Relaxed structures: Nb4AlC2As

One point defect at a time was put into Nb4AlC2As: Nb vacancy (site 1 of 2); As-on-Nb antisite (site 2 of 2); Al interstitial. The perfect cell has 32 atoms. Its lattice was held, and the atoms relaxed.

Nb4AlC2As (P-6m2), relaxed in SG4 (VASP):
{"group": "P-6m2", "cell": {"a": 3.187, "c": 12.878}, "sites": [["Al", "1a", 0, 0, 0], ["As", "1f", "2/3", "1/3", 0.5], ["C", "2h", "1/3", "2/3", 0.2596], ["Nb", "2g", 0, 0, 0.3532], ["Nb", "2i", "2/3", "1/3", 0.17]]}

A neutral Nb vacancy (site 1 of 2) in Nb4AlC2As (P-6m2), 32-atom cell, relaxed in r2SCAN (our DFT code):
{"group": "P3m1", "cell": {"a": 6.458, "c": 12.862}, "sites": [["Al", "1b", "1/3", "2/3", 0.0009], ["Al", "3d", 0.3426, 0.1713, 0.0009], ["As", "1a", 0, 0, 0.4987], ["As", "3d", 0.0087, 0.5044, 0.5001], ["C", "1c", "2/3", "1/3", 0.2641], ["C", "1c", "2/3", "1/3", 0.7388], ["C", "3d", 0.1652, 0.3303, 0.2619], ["C", "3d", 0.1659, 0.3317, 0.7392], ["Nb", "1a", 0, 0, 0.1628], ["Nb", "1a", 0, 0, 0.8318], ["Nb", "1b", "1/3", "2/3", 0.6429], ["Nb", "3d", 0.0002, 0.5001, 0.8289], ["Nb", "3d", 0.0061, 0.503, 0.1744], ["Nb", "3d", 0.3263, 0.1632, 0.3519], ["Nb", "3d", 0.3358, 0.1679, 0.645]]}

A neutral Nb vacancy (site 1 of 2) in Nb4AlC2As (P-6m2), 32-atom cell, relaxed in PBEsol (our DFT code):
{"group": "P3m1", "cell": {"a": 6.393, "c": 12.855}, "sites": [["Al", "1b", "1/3", "2/3", 0.0008], ["Al", "3d", 0.3404, 0.1702, 0.0011], ["As", "1a", 0, 0, 0.4989], ["As", "3d", 0.0108, 0.5054, 0.4989], ["C", "1c", "2/3", "1/3", 0.2632], ["C", "1c", "2/3", "1/3", 0.739], ["C", "3d", 0.166, 0.3321, 0.7394], ["C", "3d", 0.1666, 0.3331, 0.2623], ["Nb", "1a", 0, 0, 0.1642], ["Nb", "1a", 0, 0, 0.8313], ["Nb", "1b", "1/3", "2/3", 0.6443], ["Nb", "3d", 0, 0.5, 0.829], ["Nb", "3d", 0.0053, 0.5027, 0.1739], ["Nb", "3d", 0.327, 0.1635, 0.3516], ["Nb", "3d", 0.3352, 0.1676, 0.6454]]}

A neutral Nb vacancy (site 1 of 2) in Nb4AlC2As (P-6m2), 32-atom cell, relaxed in SG4 (VASP):
{"group": "P3m1", "cell": {"a": 6.375, "c": 12.878}, "sites": [["Al", "1b", "1/3", "2/3", 0.0008], ["Al", "3d", 0.3395, 0.1697, 0.0011], ["As", "1a", 0, 0, 0.499], ["As", "3d", 0.0118, 0.5059, 0.4985], ["C", "1c", "2/3", "1/3", 0.2631], ["C", "1c", "2/3", "1/3", 0.7389], ["C", "3d", 0.1661, 0.3321, 0.7393], ["C", "3d", 0.167, 0.334, 0.2626], ["Nb", "1a", 0, 0, 0.1647], ["Nb", "1a", 0, 0, 0.831], ["Nb", "1b", "1/3", "2/3", 0.6446], ["Nb", "3d", 0, 0.5, 0.829], ["Nb", "3d", 0.0053, 0.5026, 0.1739], ["Nb", "3d", 0.327, 0.1635, 0.3516], ["Nb", "3d", 0.3352, 0.1676, 0.6455]]}

A neutral As-on-Nb antisite (site 2 of 2) in Nb4AlC2As (P-6m2), 32-atom cell, relaxed in r2SCAN (our DFT code):
{"group": "P3m1", "cell": {"a": 6.458, "c": 12.862}, "sites": [["Al", "1b", "1/3", "2/3", 0.0022], ["Al", "3d", 0.3841, 0.192, 0.9952], ["As", "1a", 0, 0, 0.0852], ["As", "1a", 0, 0, 0.5017], ["As", "3d", 0.5018, 0.0036, 0.5039], ["C", "1c", "2/3", "1/3", 0.2627], ["C", "1c", "2/3", "1/3", 0.7398], ["C", "3d", 0.1633, 0.3266, 0.7419], ["C", "3d", 0.1681, 0.3362, 0.2662], ["Nb", "1a", 0, 0, 0.8384], ["Nb", "1b", "1/3", "2/3", 0.3652], ["Nb", "1b", "1/3", "2/3", 0.6466], ["Nb", "3d", 0.001, 0.5005, 0.8275], ["Nb", "3d", 0.0088, 0.5044, 0.1813], ["Nb", "3d", 0.3264, 0.1632, 0.3551], ["Nb", "3d", 0.3322, 0.1661, 0.6483]]}

A neutral As-on-Nb antisite (site 2 of 2) in Nb4AlC2As (P-6m2), 32-atom cell, relaxed in PBEsol (our DFT code):
{"group": "P3m1", "cell": {"a": 6.393, "c": 12.855}, "sites": [["Al", "1b", "1/3", "2/3", 0.0021], ["Al", "3d", 0.3767, 0.1883, 0.9956], ["As", "1a", 0, 0, 0.1003], ["As", "1a", 0, 0, 0.5014], ["As", "3d", 0.502, 0.0039, 0.5032], ["C", "1c", "2/3", "1/3", 0.2619], ["C", "1c", "2/3", "1/3", 0.7404], ["C", "3d", 0.164, 0.3279, 0.7419], ["C", "3d", 0.1674, 0.3348, 0.2646], ["Nb", "1a", 0, 0, 0.837], ["Nb", "1b", "1/3", "2/3", 0.3633], ["Nb", "1b", "1/3", "2/3", 0.6467], ["Nb", "3d", 0.0013, 0.5006, 0.8281], ["Nb", "3d", 0.0075, 0.5038, 0.1792], ["Nb", "3d", 0.3279, 0.164, 0.3546], ["Nb", "3d", 0.3322, 0.1661, 0.6485]]}

A neutral As-on-Nb antisite (site 2 of 2) in Nb4AlC2As (P-6m2), 32-atom cell, relaxed in SG4 (VASP):
{"group": "P3m1", "cell": {"a": 6.375, "c": 12.878}, "sites": [["Al", "1b", "1/3", "2/3", 0.002], ["Al", "3d", 0.3739, 0.187, 0.9958], ["As", "1a", 0, 0, 0.1055], ["As", "1a", 0, 0, 0.5013], ["As", "3d", 0.502, 0.004, 0.5029], ["C", "1c", "2/3", "1/3", 0.2618], ["C", "1c", "2/3", "1/3", 0.7404], ["C", "3d", 0.1642, 0.3284, 0.7417], ["C", "3d", 0.1672, 0.3343, 0.2641], ["Nb", "1a", 0, 0, 0.8364], ["Nb", "1b", "1/3", "2/3", 0.3628], ["Nb", "1b", "1/3", "2/3", 0.6467], ["Nb", "3d", 0.0013, 0.5006, 0.8282], ["Nb", "3d", 0.0072, 0.5036, 0.1787], ["Nb", "3d", 0.3283, 0.1641, 0.3544], ["Nb", "3d", 0.3323, 0.1662, 0.6485]]}

A neutral Al interstitial in Nb4AlC2As (P-6m2), 32-atom cell, relaxed in r2SCAN (our DFT code):
{"group": "P-6", "cell": {"a": 6.458, "c": 12.862}, "sites": [["Al", "1a", 0, 0, 0], ["Al", "1e", "2/3", "1/3", 0], ["Al", "3j", 0.1058, 0.6725, 0], ["As", "1d", "1/3", "2/3", 0.5], ["As", "3k", 0.333, 0.167, 0.5], ["C", "2g", 0, 0, 0.2619], ["C", "6l", 0.4996, 0.4928, 0.2618], ["Nb", "2h", "1/3", "2/3", 0.1816], ["Nb", "2i", "2/3", "1/3", 0.3542], ["Nb", "6l", 0.1656, 0.3319, 0.3541], ["Nb", "6l", 0.3344, 0.161, 0.168]]}

A neutral Al interstitial in Nb4AlC2As (P-6m2), 32-atom cell, relaxed in PBEsol (our DFT code):
{"group": "P-6", "cell": {"a": 6.393, "c": 12.855}, "sites": [["Al", "1a", 0, 0, 0], ["Al", "1e", "2/3", "1/3", 0], ["Al", "3j", 0.1047, 0.6718, 0], ["As", "1d", "1/3", "2/3", 0.5], ["As", "3k", 0.3331, 0.1671, 0.5], ["C", "2g", 0, 0, 0.2611], ["C", "6l", 0.4993, 0.4934, 0.2616], ["Nb", "2h", "1/3", "2/3", 0.1806], ["Nb", "2i", "2/3", "1/3", 0.354], ["Nb", "6l", 0.1655, 0.3318, 0.3539], ["Nb", "6l", 0.3343, 0.1612, 0.1685]]}

A neutral Al interstitial in Nb4AlC2As (P-6m2), 32-atom cell, relaxed in SG4 (VASP):
{"group": "P-6", "cell": {"a": 6.375, "c": 12.878}, "sites": [["Al", "1a", 0, 0, 0], ["Al", "1e", "2/3", "1/3", 0], ["Al", "3j", 0.1045, 0.6711, 0], ["As", "1d", "1/3", "2/3", 0.5], ["As", "3k", 0.3331, 0.1672, 0.5], ["C", "2g", 0, 0, 0.2611], ["C", "6l", 0.4992, 0.4934, 0.2617], ["Nb", "2h", "1/3", "2/3", 0.1807], ["Nb", "2i", "2/3", "1/3", 0.354], ["Nb", "6l", 0.1655, 0.3317, 0.3538], ["Nb", "6l", 0.3343, 0.1611, 0.1687]]}
